Relaxed structures: CaSi

The amount of Ga in CaSi was varied, by putting it in place of one Si atom in cells of 32, 16 and 8 atoms. In each cell the atoms and the lattice relaxed.

CaSi (Cmcm), relaxed in SCAN (VASP):
{"group": "Cmcm", "cell": {"a": 4.535, "b": 10.679, "c": 3.884}, "sites": [["Ca", "4c", 0, 0.1389, 0.75], ["Si", "4c", 0, 0.4312, 0.75]]}

Ga substituting for Si in CaSi (Cmcm), 6.25% Ga, relaxed in PBEsol (VASP):
{"group": "Fmm2", "cell": {"a": 8.958, "b": 15.563, "c": 21.334}, "sites": [["Ca", "4a", 0, 0, 0.381], ["Ca", "4a", 0, 0, 0.8822], ["Ca", "8b", 0.25, 0.25, 0.1324], ["Ca", "8c", 0, 0.125, 0.2429], ["Ca", "8c", 0, 0.1256, 0.7429], ["Ca", "8c", 0, 0.2499, 0.382], ["Ca", "8d", 0.2497, 0, 0.6323], ["Ca", "16e", 0.2492, 0.1261, 0.9929], ["Ga", "4a", 0, 0, 0.5255], ["Si", "4a", 0, 0, 0.0284], ["Si", "8b", 0.25, 0.25, 0.278], ["Si", "8c", 0, 0.1241, 0.0968], ["Si", "8c", 0, 0.1266, 0.5978], ["Si", "8c", 0, 0.2495, 0.0287], ["Si", "8d", 0.2495, 0, 0.7782], ["Si", "16e", 0.2497, 0.1254, 0.8468]]}

Ga substituting for Si in CaSi (Cmcm), 12.5% Ga, relaxed in PBEsol (VASP):
16
Lattice="-2.2376 5.3537 -3.9118 2.2376 -5.3537 -3.9118 -8.9396 0.0046 0" pbc="T T T"
Si -6.709 -0.736 -6.848
Si -2.231 -0.736 -6.837
Ca -4.467 -1.496 -4.89
Ca 0 -1.494 -4.89
Si -2.235 0.73 -4.89
Ga -6.702 0.794 -4.89
Ca -6.722 3.887 -4.89
Ca -2.223 3.853 -4.89
Ca -2.229 -3.86 -2.951
Ca -6.706 -3.858 -2.946
Si -6.709 -0.736 -2.931
Si -2.231 -0.736 -2.942
Ca -8.943 1.496 -2.922
Ca -4.466 1.494 -2.917
Si -6.708 0.704 -0.978
Si -2.236 0.732 -0.978

Ga substituting for Si in CaSi (Cmcm), 25% Ga, relaxed in PBEsol (VASP) (doubtful):
8
Lattice="2.2285 -5.3787 0 4.4625 0.0023 3.9515 -4.4625 -0.0023 3.9515" pbc="T T T"
Ca 2.228 -3.878 0.982
Si 0 -4.684 2.964
Ga 4.458 -4.596 2.964
Ca -0.014 -1.513 2.964
Ca 2.228 -3.878 4.945
Si -2.231 -0.742 4.924
Si 2.232 -0.74 4.955
Ca 0.012 -1.484 6.915

Ga substituting for Si in CaSi (Cmcm), 25% Ga, relaxed in SCAN (VASP):
8
Lattice="2.2535 -5.3935 0 4.5145 0.0031 3.9702 -4.5145 -0.0031 3.9702" pbc="T T T"
Ca 2.252 -3.898 0.979
Si 0.003 -4.703 2.978
Ga 4.495 -4.609 2.978
Ca -0.004 -1.507 2.978
Si -2.252 -0.742 4.942
Ca 2.252 -3.898 4.976
Si 2.262 -0.739 4.983
Ca 0.006 -1.478 6.948
